Relaxed structures: Ta2Se3

Films of Ta2Se3 with (110) faces were cut to different thicknesses. Each has the bulk's composition, and bare surfaces. The in-plane lattice was held at the bulk's, and all atoms relaxed.

The (110) surface of Ta2Se3 (P21/m), 5.9 Å film, relaxed in r2SCAN:
20
Lattice="9.2759 -0.0411 0 -1.6131 7.265 0 0 0 18.5341" pbc="T T F"
Se 3.371 3.38 6.688
Se 2.575 6.934 6.874
Se -0.009 2.719 7.34
Se -0.568 6.422 7.398
Ta 2.198 1.373 7.787
Ta 1.583 4.777 7.913
Se 5.597 5.549 8.064
Se 6.147 1.754 8.441
Ta 8.438 0.539 8.682
Ta 4.133 3.833 9.278
Ta 3.516 6.587 9.256
Ta 0.823 2.616 9.852
Se 3.115 1.401 10.093
Se 2.051 4.87 10.47
Ta 6.065 5.642 10.621
Ta 7.064 1.781 10.747
Se 8.217 3.998 11.136
Se -0.005 0.476 11.194
Se 5.073 3.486 11.66
Se 4.278 7.04 11.846

The (110) surface of Ta2Se3 (P21/m), 5.9 Å film, relaxed in PBEsol:
20
Lattice="9.1246 0.0001 0 -1.555 7.1552 0 0 0 18.5341" pbc="T T F"
Se 3.356 3.322 6.704
Se 2.579 6.824 6.851
Se 0.014 2.656 7.358
Se -0.538 6.3 7.363
Ta 2.217 1.321 7.822
Ta 1.572 4.7 7.928
Se 5.522 5.466 8.062
Se 6.031 1.777 8.382
Ta 8.306 0.533 8.674
Ta 4.086 3.736 9.283
Ta 3.483 6.57 9.252
Ta 0.819 2.617 9.86
Se 3.093 1.373 10.152
Se 2.047 4.839 10.473
Ta 5.997 5.605 10.606
Ta 6.907 1.83 10.712
Se -0.014 0.494 11.176
Se 8.108 4.005 11.171
Se 4.99 3.482 11.683
Se 4.213 6.983 11.83

The (110) surface of Ta2Se3 (P21/m), 8.9 Å film, relaxed in r2SCAN:
30
Lattice="9.2759 -0.0411 0 -1.6131 7.265 0 0 0 21.4989" pbc="T T F"
Se 5.463 3.412 6.755
Ta 3.741 5.033 6.815
Se 6.248 -0.012 7.055
Ta 1.127 1.113 7.062
Se -1.197 6.108 7.407
Se 8.636 2.697 7.511
Se 3.209 1.217 8.409
Se 1.861 4.902 8.388
Ta 8.351 0.469 8.755
Ta 4.201 3.733 9.036
Ta 1.132 2.467 9.411
Ta 3.545 6.6 9.523
Se 5.814 5.419 10.045
Se 6.191 1.751 10.074
Se -0.472 4.252 10.623
Se 0.451 0.541 10.876
Se 3.064 3.001 11.425
Se 1.828 6.599 11.454
Ta 4.097 5.418 11.976
Ta 8.122 2.285 12.088
Ta 5.054 1.019 12.463
Ta 0.904 4.283 12.744
Se 6.046 3.535 13.09
Se 5.781 7.115 13.111
Se 0.619 2.055 13.987
Se -0.438 5.951 14.092
Ta 8.127 3.639 14.437
Se 3.007 4.764 14.444
Se 3.792 1.34 14.744
Ta 3.901 6.985 14.684

The (110) surface of Ta2Se3 (P21/m), 8.9 Å film, relaxed in PBEsol:
30
Lattice="9.1246 0.0001 0 -1.555 7.1552 0 0 0 21.4989" pbc="T T F"
Se 5.396 3.377 6.799
Ta 3.677 5 6.843
Se 6.142 0.063 7.106
Ta 1.09 1.25 7.164
Se -1.145 6.128 7.409
Se 8.442 2.831 7.673
Se 1.815 4.858 8.435
Se 3.163 1.242 8.494
Ta 8.166 0.569 8.886
Ta 4.133 3.698 9.066
Ta 3.481 6.573 9.506
Ta 1.071 2.532 9.618
Se 6.063 1.81 10.047
Se 5.75 5.406 10.027
Se -0.546 4.318 10.609
Se 0.547 0.407 10.889
Se 3.061 2.916 11.452
Se 1.819 6.475 11.472
Ta 8.054 2.194 11.881
Ta 4.089 5.308 11.993
Ta 4.992 1.028 12.433
Ta 0.959 4.157 12.612
Se 5.962 3.484 13.004
Se 5.755 7.023 13.064
Se 0.682 1.894 13.825
Se -0.41 5.752 14.09
Ta 8.035 3.475 14.335
Se 2.983 4.663 14.393
Se 3.729 1.349 14.699
Ta 3.893 6.881 14.656

The (110) surface of Ta2Se3 (P21/m), 11.9 Å film, relaxed in r2SCAN:
40
Lattice="9.2759 -0.0411 0 -1.6131 7.265 0 0 0 24.4636" pbc="T T F"
Se 5.416 3.631 6.698
Ta 3.617 5.199 6.743
Se 6.215 0.16 6.951
Ta 1.001 1.277 7.115
Se -1.296 6.251 7.272
Se 8.52 2.828 7.656
Se 1.771 4.882 8.309
Se 3.128 1.293 8.376
Ta 8.265 0.529 8.775
Ta 4.104 3.775 8.907
Ta 3.506 6.604 9.236
Ta 1.039 2.559 9.596
Se 6.122 1.758 10.028
Se 5.69 5.462 10.017
Se -0.62 4.31 10.651
Se 0.451 0.43 10.837
Se 3.105 2.983 11.348
Se 1.917 6.495 11.3
Ta 8.19 2.163 11.952
Ta 4.115 5.456 12.11
Ta 5.133 0.895 12.354
Ta 1.057 4.187 12.512
Se 6.143 3.367 13.116
Se 5.717 7.12 13.164
Se -0.479 5.962 13.627
Se 0.592 2.081 13.813
Se 3.557 0.888 14.446
Se 3.126 4.592 14.435
Ta 8.209 3.791 14.867
Ta 4.129 7.011 15.227
Ta 5.144 2.575 15.557
Ta 0.983 5.821 15.689
Se 6.12 5.057 16.088
Se 7.476 1.468 16.155
Se 0.728 3.522 16.807
Se 1.267 0.141 17.192
Ta -1.029 5.114 17.349
Se 3.033 6.19 17.513
Ta 5.63 1.151 17.72
Se 3.831 2.719 17.765

The (110) surface of Ta2Se3 (P21/m), 11.9 Å film, relaxed in PBEsol:
40
Lattice="9.1246 0.0001 0 -1.555 7.1552 0 0 0 24.4636" pbc="T T F"
Se 5.39 3.581 6.802
Ta 3.582 5.129 6.815
Se 6.13 0.189 7.032
Ta 1.005 1.308 7.181
Se -1.21 6.177 7.368
Se 8.372 2.888 7.756
Se 3.116 1.276 8.441
Se 1.746 4.847 8.398
Ta 8.101 0.593 8.876
Ta 4.072 3.732 9.005
Ta 3.468 6.56 9.324
Ta 1.032 2.559 9.686
Se 6.004 1.819 10.04
Se 5.685 5.426 10.041
Se -0.597 4.311 10.69
Se 0.51 0.391 10.871
Se 3.093 2.9 11.399
Se 1.88 6.417 11.352
Ta 8.05 2.149 11.885
Ta 4.093 5.358 12.093
Ta 5.032 0.943 12.37
Ta 1.075 4.152 12.579
Se 6.031 3.4 13.065
Se 5.69 7.039 13.111
Se -0.51 5.91 13.593
Se 0.597 1.99 13.774
Se 3.44 0.875 14.423
Se 3.12 4.482 14.424
Ta 8.093 3.742 14.777
Ta 4.102 6.896 15.14
Ta 5.052 2.569 15.458
Ta 1.024 5.708 15.588
Se 6.009 5.025 16.023
Se 7.378 1.454 16.065
Se 0.753 3.413 16.707
Se 1.21 0.124 17.096
Ta -1.005 4.992 17.283
Se 2.994 6.112 17.432
Ta 5.543 1.171 17.649
Se 3.735 2.72 17.662
